Relaxed structures: In2AsSb

In In2AsSb, one As atom in 8 (site 1 of 4) was replaced by Ge, Se or Te. All runs used one cell of 32 atoms, in which the atoms and the lattice relaxed.

In2AsSb (P4mm), relaxed in PBE (VASP):
{"group": "P4mm", "cell": {"a": 5.758, "c": 13.073}, "sites": [["As", "1a", 0, 0, 0.2803], ["As", "1a", 0, 0, 0.5655], ["As", "1a", 0, 0, 0.7543], ["As", "1b", 0.5, 0.5, 0.6983], ["In", "2c", 0, 0.5, 0.0047], ["In", "2c", 0, 0.5, 0.2697], ["In", "2c", 0, 0.5, 0.5179], ["In", "2c", 0, 0.5, 0.7574], ["Sb", "1a", 0, 0, 0.0765], ["Sb", "1b", 0.5, 0.5, 0.183], ["Sb", "1b", 0.5, 0.5, 0.4265], ["Sb", "1b", 0.5, 0.5, 0.9162]]}

Ge substituting for As (site 1 of 4) in In2AsSb (P4mm), 1 in 8, relaxed in PBE (VASP):
{"group": "I4mm", "cell": {"a": 8.098, "c": 26.37}, "sites": [["As", "2a", 0, 0, 0.0331], ["As", "2a", 0, 0, 0.1271], ["As", "2a", 0, 0, 0.389], ["As", "2a", 0, 0, 0.5334], ["As", "2a", 0, 0, 0.8891], ["As", "4b", 0, 0.5, 0.0984], ["Ge", "2a", 0, 0, 0.6294], ["In", "8c", 0.248, 0.248, 0.6293], ["In", "8c", 0.2485, 0.2485, 0.5096], ["In", "8c", 0.2498, 0.2498, 0.7528], ["In", "8c", 0.25, 0.25, 0.8857], ["Sb", "2a", 0, 0, 0.2879], ["Sb", "2a", 0, 0, 0.788], ["Sb", "4b", 0, 0.5, 0.207], ["Sb", "4b", 0, 0.5, 0.3397], ["Sb", "4b", 0, 0.5, 0.4617]]}

Se substituting for As (site 1 of 4) in In2AsSb (P4mm), 1 in 8, relaxed in PBE (VASP):
{"group": "I4mm", "cell": {"a": 8.278, "c": 25.758}, "sites": [["As", "2a", 0, 0, 0.0325], ["As", "2a", 0, 0, 0.1272], ["As", "2a", 0, 0, 0.3909], ["As", "2a", 0, 0, 0.5278], ["As", "2a", 0, 0, 0.8909], ["As", "4b", 0, 0.5, 0.108], ["In", "8c", 0.244, 0.244, 0.1268], ["In", "8c", 0.2491, 0.2491, 0.0068], ["In", "8c", 0.2497, 0.2497, 0.7502], ["In", "8c", 0.2498, 0.2498, 0.8826], ["Sb", "2a", 0, 0, 0.2876], ["Sb", "2a", 0, 0, 0.7879], ["Sb", "4b", 0, 0.5, 0.2132], ["Sb", "4b", 0, 0.5, 0.3483], ["Sb", "4b", 0, 0.5, 0.4643], ["Se", "2a", 0, 0, 0.6219]]}

Te substituting for As (site 1 of 4) in In2AsSb (P4mm), 1 in 8, relaxed in PBE (VASP):
{"group": "I4mm", "cell": {"a": 8.339, "c": 25.558}, "sites": [["As", "2a", 0, 0, 0.0313], ["As", "2a", 0, 0, 0.1275], ["As", "2a", 0, 0, 0.3924], ["As", "2a", 0, 0, 0.527], ["As", "2a", 0, 0, 0.89], ["As", "4b", 0, 0.5, 0.1082], ["In", "8c", 0.239, 0.239, 0.1254], ["In", "8c", 0.2491, 0.2491, 0.2505], ["In", "8c", 0.2497, 0.2497, 0.0052], ["In", "8c", 0.2498, 0.2498, 0.8815], ["Sb", "2a", 0, 0, 0.2882], ["Sb", "2a", 0, 0, 0.7861], ["Sb", "4b", 0, 0.5, 0.2137], ["Sb", "4b", 0, 0.5, 0.3503], ["Sb", "4b", 0, 0.5, 0.4661], ["Te", "2a", 0, 0, 0.6305]]}
